Trigonal Cs2NaI3 from first principles

This crystal was derived from K2NaCl3 (P-3m1) by replacing K by Cs, then replacing Cl by I.

Method
Structure relaxed by PBEsol in the program VASP. Also run on that structure: G0W0@PBE (ABINIT). Relaxed separately: the machine-learned potential PET-MAD-S 1.6 and LAK (VASP).

Computing times, on virtual CPUs of a shared server
Method | k-points | One run
PBEsol (VASP) | 6×6×2 | not given
LAK (VASP) | 6×6×2 | not given
HSE06@PBE (GPAW) | 4×4×1 | 38 s on 2 CPUs
G0W0@PBE (ABINIT) | 3×3×1 | not given
PET-MAD-S 1.6 | n/a | under 1 s on 1 CPU
One run is the wall time to compute the 6-atom cell from scratch, at fixed geometry with those k-points, plus any analysis of its bands, orbitals and charges, which differs between methods.

The G0W0@PBE gap is rough, as its k-mesh is coarse. Spin-orbit coupling is left out of the properties listed below, though the crystal holds I. The formation energy's elemental references include the I2 molecule.

Structure
The crystal is trigonal, P-3m1 (No. 164), with a = 5.043 Å, c = 12.841 Å. Its sites are Na 1a (0, 0, 0); I 2d (1/3, 2/3, 0.1274), 1b (0, 0, 1/2); Cs 2d (2/3, 1/3, 0.3140). Cs has 6 I at 3.77 Å; Na has 6 I at 3.34 Å.

Stability
At 0 K, PBEsol finds no imaginary vibration at the zone centre.

Properties
Property | Method and value
Band gap (eV) | PBEsol gives 3.57, G0W0@PBE gives 5.57, LAK gives 4.03
Formation energy (eV/atom) | PBEsol gives −1.576, PET-MAD-S 1.6 gives −1.766, LAK gives −1.762
Volume per atom (Å³) | PBEsol gives 47.13, PET-MAD-S 1.6 gives 48.35, LAK gives 49.44
Mean static permittivity | PBEsol gives 6.8
Bulk modulus (GPa) | PBEsol gives 12, PET-MAD-S 1.6 gives 11
Harmonic-mean electron mass (m_e) | PBEsol gives 0.315, LAK gives 0.346
Harmonic-mean hole mass (m_e) | PBEsol gives 1.12, LAK gives 1.40
Mean electronic permittivity | PBEsol gives 3.10

In PBEsol the gap is direct; the valence edge is mainly I p; the conduction edge is mainly I s, Na s and Cs s. RPBE+D3 in the program GPAW disagrees on the volume per atom, giving 53.64 Å³.